Relaxed structures: InGaTe2

In InGaTe2, every In atom was replaced by Li, Ag, Au or Tl. Each began in the structure of InGaTe2, and the atoms and the lattice relaxed within its symmetry.

InGaTe2 (P3m1), relaxed in r2SCAN+rVV10:
{"group": "P3m1", "cell": {"a": 4.184, "c": 17.395}, "sites": [["Ga", "1a", 0, 0, 0.5811], ["Ga", "1b", "1/3", "2/3", 0.919], ["In", "1a", 0, 0, 0.4312], ["In", "1b", "1/3", "2/3", 0.0688], ["Te", "1b", "1/3", "2/3", 0.3482], ["Te", "1b", "1/3", "2/3", 0.6509], ["Te", "1c", "2/3", "1/3", 0.1519], ["Te", "1c", "2/3", "1/3", 0.849]]}

LiGaTe2 (P3m1), unstable to distortion according to a learned potential, relaxed in r2SCAN+rVV10:
{"group": "P3m1", "cell": {"a": 4.193, "c": 13.143}, "sites": [["Ga", "1a", 0, 0, 0.5441], ["Ga", "1b", "1/3", "2/3", 0.958], ["Li", "1a", 0, 0, 0.2956], ["Li", "1b", "1/3", "2/3", 0.184], ["Te", "1b", "1/3", "2/3", 0.396], ["Te", "1b", "1/3", "2/3", 0.6595], ["Te", "1c", "2/3", "1/3", 0.1208], ["Te", "1c", "2/3", "1/3", 0.842]]}

LiGaTe2 (P3m1), unstable to distortion according to a learned potential, relaxed in rVV10:
{"group": "P3m1", "cell": {"a": 4.361, "c": 13.105}, "sites": [["Ga", "1a", 0, 0, 0.5423], ["Ga", "1b", "1/3", "2/3", 0.9583], ["Li", "1a", 0, 0, 0.2929], ["Li", "1b", "1/3", "2/3", 0.1796], ["Te", "1b", "1/3", "2/3", 0.3943], ["Te", "1b", "1/3", "2/3", 0.6604], ["Te", "1c", "2/3", "1/3", 0.1337], ["Te", "1c", "2/3", "1/3", 0.8385]]}

AgGaTe2 (P3m1), unstable to distortion according to a learned potential, relaxed in r2SCAN+rVV10:
{"group": "P3m1", "cell": {"a": 4.075, "c": 16.089}, "sites": [["Ag", "1a", 0, 0, 0.4139], ["Ag", "1b", "1/3", "2/3", 0.0847], ["Ga", "1a", 0, 0, 0.5698], ["Ga", "1b", "1/3", "2/3", 0.9295], ["Te", "1b", "1/3", "2/3", 0.3234], ["Te", "1b", "1/3", "2/3", 0.6486], ["Te", "1c", "2/3", "1/3", 0.1801], ["Te", "1c", "2/3", "1/3", 0.85]]}

AgGaTe2 (P3m1), unstable to distortion according to a learned potential, relaxed in rVV10:
{"group": "P3m1", "cell": {"a": 4.188, "c": 16.143}, "sites": [["Ag", "1a", 0, 0, 0.4144], ["Ag", "1b", "1/3", "2/3", 0.0845], ["Ga", "1a", 0, 0, 0.5728], ["Ga", "1b", "1/3", "2/3", 0.9268], ["Te", "1b", "1/3", "2/3", 0.3248], ["Te", "1b", "1/3", "2/3", 0.6531], ["Te", "1c", "2/3", "1/3", 0.1784], ["Te", "1c", "2/3", "1/3", 0.8453]]}

AuGaTe2 (P3m1), unstable to distortion according to a learned potential, relaxed in r2SCAN+rVV10:
{"group": "P3m1", "cell": {"a": 4.075, "c": 15.913}, "sites": [["Au", "1a", 0, 0, 0.4121], ["Au", "1b", "1/3", "2/3", 0.0866], ["Ga", "1a", 0, 0, 0.5659], ["Ga", "1b", "1/3", "2/3", 0.9336], ["Te", "1b", "1/3", "2/3", 0.3242], ["Te", "1b", "1/3", "2/3", 0.6449], ["Te", "1c", "2/3", "1/3", 0.1787], ["Te", "1c", "2/3", "1/3", 0.8542]]}

AuGaTe2 (P3m1), unstable to distortion according to a learned potential, relaxed in rVV10:
{"group": "P3m1", "cell": {"a": 4.158, "c": 16.142}, "sites": [["Au", "1a", 0, 0, 0.415], ["Au", "1b", "1/3", "2/3", 0.0836], ["Ga", "1a", 0, 0, 0.5701], ["Ga", "1b", "1/3", "2/3", 0.9295], ["Te", "1b", "1/3", "2/3", 0.3235], ["Te", "1b", "1/3", "2/3", 0.6501], ["Te", "1c", "2/3", "1/3", 0.1795], ["Te", "1c", "2/3", "1/3", 0.8487]]}

TlGaTe2 (P3m1), relaxed in rVV10:
{"group": "P3m1", "cell": {"a": 4.343, "c": 17.087}, "sites": [["Ga", "1a", 0, 0, 0.586], ["Ga", "1b", "1/3", "2/3", 0.9137], ["Te", "1b", "1/3", "2/3", 0.3384], ["Te", "1b", "1/3", "2/3", 0.6562], ["Te", "1c", "2/3", "1/3", 0.1625], ["Te", "1c", "2/3", "1/3", 0.8432], ["Tl", "1a", 0, 0, 0.428], ["Tl", "1b", "1/3", "2/3", 0.072]]}

AgGaTe2 (P3m1), held on the lattice of InGaTe2, relaxed in r2SCAN+rVV10:
{"group": "P3m1", "cell": {"a": 4.186, "c": 17.385}, "sites": [["Ag", "1a", 0, 0, 0.3952], ["Ag", "1b", "1/3", "2/3", 0.1039], ["Ga", "1a", 0, 0, 0.5402], ["Ga", "1b", "1/3", "2/3", 0.9593], ["Te", "1b", "1/3", "2/3", 0.319], ["Te", "1b", "1/3", "2/3", 0.6112], ["Te", "1c", "2/3", "1/3", 0.1827], ["Te", "1c", "2/3", "1/3", 0.8885]]}

AgGaTe2 (P3m1), held on the lattice of InGaTe2, relaxed in rVV10:
{"group": "P3m1", "cell": {"a": 4.291, "c": 17.189}, "sites": [["Ag", "1a", 0, 0, 0.4013], ["Ag", "1b", "1/3", "2/3", 0.0978], ["Ga", "1a", 0, 0, 0.5524], ["Ga", "1b", "1/3", "2/3", 0.9472], ["Te", "1b", "1/3", "2/3", 0.3214], ["Te", "1b", "1/3", "2/3", 0.6267], ["Te", "1c", "2/3", "1/3", 0.1802], ["Te", "1c", "2/3", "1/3", 0.873]]}
